Relaxed structures: PtPdSi2

One point defect at a time was put into PtPdSi2: Si vacancy (site 2 of 2); Si-on-Pd antisite; O interstitial. The perfect cell has 32 atoms. Its lattice was held, and the atoms relaxed.

A neutral Si vacancy (site 2 of 2) in PtPdSi2 (Pmn21), 32-atom cell, relaxed in LDA (VASP):
31
Lattice="0 5.5406 5.9551 0 -5.5406 5.9551 7.0541 -5.5406 0" pbc="T T T"
Si 3.595 -3.148 0.485
Pt 1.759 -1.38 1.143
Pd 5.299 -4.205 1.846
Si 0 -0.404 2.524
Si 5.291 -2.402 3.421
Si 1.728 -2.425 3.499
Pt 3.518 -4.149 4.133
Pt 0 1.407 4.122
Pd 3.529 -6.91 4.806
Pd 0 -1.416 4.822
Pd 3.525 -1.37 4.806
Pd 0 4.164 4.798
Si 5.298 -5.159 5.472
Si 1.689 -5.058 5.509
Si 1.756 0.381 5.472
Si 5.365 0.482 5.509
Si 3.459 -3.148 6.44
Si 0 2.405 6.435
Pt 5.23 -6.92 7.121
Pt 1.825 -1.379 7.121
Pt 5.296 -1.38 7.098
Pd 1.755 -4.205 7.801
Pd 5.254 -4.141 7.765
Pd 1.8 1.399 7.765
Si 0 -0.435 8.382
Si 3.508 -5.92 8.454
Si 3.546 -0.379 8.454
Si 1.763 -2.402 9.376
Si 5.326 -2.425 9.454
Pt 0 1.33 10.004
Pt 3.536 -4.149 10.088

A neutral Si-on-Pd antisite in PtPdSi2 (Pmn21), 32-atom cell, relaxed in LDA (VASP):
32
Lattice="0 5.5406 5.9551 0 -5.5406 5.9551 7.0541 -5.5406 0" pbc="T T T"
Si 3.538 -3.118 0.516
Pt 1.764 -1.238 1.212
Pd 5.29 -4.193 1.858
Si 6.977 -5.943 2.551
Si 1.764 -2.383 3.458
Si 5.291 -2.378 3.472
Pt 3.56 -4.145 4.07
Pt 6.977 -4.14 4.192
Pd 3.503 -6.908 4.818
Pd 0.041 -1.363 4.834
Pd 3.486 -1.363 4.834
Pd 0.024 4.173 4.818
Si 1.764 -5.146 5.304
Si 5.251 -5.147 5.523
Si 5.33 0.394 5.523
Si 1.764 0.453 5.483
Si 7.019 -8.739 6.396
Si 3.562 -3.198 6.396
Si 7.043 -3.118 6.471
Pt 5.315 -6.96 7.098
Pt 1.764 -1.368 7.126
Pt 5.267 -1.42 7.098
Si 1.764 -4.182 7.55
Pd 5.292 -4.193 7.813
Pd 1.764 1.421 7.782
Si 0.018 -0.417 8.445
Si 3.51 -0.417 8.445
Si 3.604 -5.943 8.507
Si 1.764 -2.548 9.371
Si 5.29 -2.378 9.427
Pt 7.021 -4.145 10.025
Pt 3.604 -4.14 10.147

A neutral O interstitial in PtPdSi2 (Pmn21), 32-atom cell, relaxed in LDA (VASP):
33
Lattice="0 5.5406 5.9551 0 -5.5406 5.9551 7.0541 -5.5406 0" pbc="T T T"
Si 3.488 -3.083 0.504
Pt 1.603 -1.322 0.917
Pd 5.282 -4.128 1.837
Si 0.027 -0.326 2.511
Si 1.389 -2.312 3.191
O 2.76 -1.427 3.422
Si 5.222 -2.426 3.514
Pt 3.612 -4.233 4.12
Pt 0.029 1.432 4.11
Pd 3.489 -6.912 4.8
Pd 6.905 -1.318 4.758
Pd 6.983 -6.863 4.883
Pd 3.864 -1.183 5.143
Si 1.799 -5.025 5.429
Si 5.314 -5.132 5.487
Si 1.81 0.416 5.494
Si 5.356 0.556 5.517
Si 3.541 -3.126 6.382
Si 0.01 2.376 6.391
Si 7.036 -8.612 6.472
Pt 1.773 -1.381 7.1
Pt 5.19 -6.879 7.169
Pt 5.399 -1.387 7.237
Pd 1.773 -4.118 7.79
Pd 5.309 -4.141 7.784
Pd 1.794 1.367 7.792
Si 3.405 -5.805 8.334
Si 7.036 -5.932 8.444
Si 3.548 -0.417 8.424
Si 5.278 -2.372 9.45
Si 1.708 -2.335 9.426
Pt 3.528 -4.062 10.076
Pt 0.053 1.444 10.058
